Relaxed structures: PbSn2O3

Films of PbSn2O3 with (010) faces were cut to different thicknesses. Each has the bulk's composition, and bare surfaces. Indices refer to the conventional cell of the ordered crystal (P21/m). On the tetragonal axes of the simpler crystal in which Sn and Pb aren't told apart, (010) is of the type {100}. The in-plane lattice was held at the bulk's, and all atoms relaxed.

PbSn2O3 (P21/m), relaxed in PBEsol (VASP):
{"group": "P2_1/m", "cell": {"a": 6.216, "b": 3.907, "c": 9.038, "beta": 95.77}, "sites": [["O", "2e", 0.0848, 0.75, 0.4069], ["O", "2e", 0.2511, 0.25, 0.2343], ["O", "2e", 0.427, 0.75, 0.0827], ["Pb", "2e", 0.2484, 0.25, 0.5007], ["Sn", "2e", 0.0942, 0.75, 0.1655], ["Sn", "2e", 0.4294, 0.75, 0.8414]]}

The (010) surface of PbSn2O3 (P21/m), 3.9 Å film, relaxed in PBEsol (VASP):
12
Lattice="9.0396 0.0447 0 -0.6582 6.1811 0 0 0 14.9733" pbc="T T F"
O 2.014 1.743 6.484
O 7.978 3.655 6.465
O 4.782 5.635 6.536
Pb 4.394 1.502 6.593
Sn 1.056 3.617 6.799
Sn 6.923 5.588 6.818
Sn 1.458 0.638 8.155
Sn 7.326 2.608 8.174
O 3.599 0.591 8.437
Pb 3.987 4.724 8.38
O 0.404 2.571 8.508
O 6.368 4.483 8.49

The (010) surface of PbSn2O3 (P21/m), 5.9 Å film, relaxed in PBEsol (VASP):
18
Lattice="9.0396 0.0447 0 -0.6582 6.1811 0 0 0 16.9465" pbc="T T F"
Pb 4.396 1.445 6.528
O 7.819 3.596 6.533
O 4.807 5.603 6.522
Sn 0.952 3.528 6.599
Sn 6.931 5.588 6.561
O 2.044 1.696 6.694
O 3.728 0.516 8.473
Sn 1.513 0.651 8.473
O 0.354 2.68 8.473
Sn 7.245 2.757 8.473
Pb 4.079 4.629 8.473
O 6.48 4.782 8.473
O 2.044 1.696 10.252
Sn 0.952 3.528 10.347
Pb 4.396 1.445 10.419
O 7.819 3.596 10.414
O 4.807 5.603 10.425
Sn 6.931 5.588 10.385

The (010) surface of PbSn2O3 (P21/m), 7.9 Å film, relaxed in PBEsol (VASP):
24
Lattice="9.0396 0.0447 0 -0.6582 6.1811 0 0 0 18.9198" pbc="T T F"
O 4.871 5.692 6.542
Pb 4.456 1.532 6.552
O 2.096 1.796 6.604
O 7.928 3.737 6.571
Sn 1.05 3.655 6.667
Sn 6.989 5.701 6.761
Sn 1.513 0.665 8.301
Sn 7.334 2.751 8.39
Pb 4.043 4.685 8.39
O 3.708 0.589 8.455
O 0.469 2.711 8.5
O 6.446 4.731 8.595
O 1.935 1.495 10.325
O 7.912 3.515 10.419
Pb 4.339 1.54 10.53
Sn 1.047 3.475 10.53
O 4.673 5.637 10.465
Sn 6.868 5.561 10.619
Sn 1.392 0.525 12.159
O 0.454 2.489 12.349
Sn 7.331 2.571 12.253
O 6.286 4.43 12.316
O 3.51 0.533 12.378
Pb 3.925 4.694 12.367
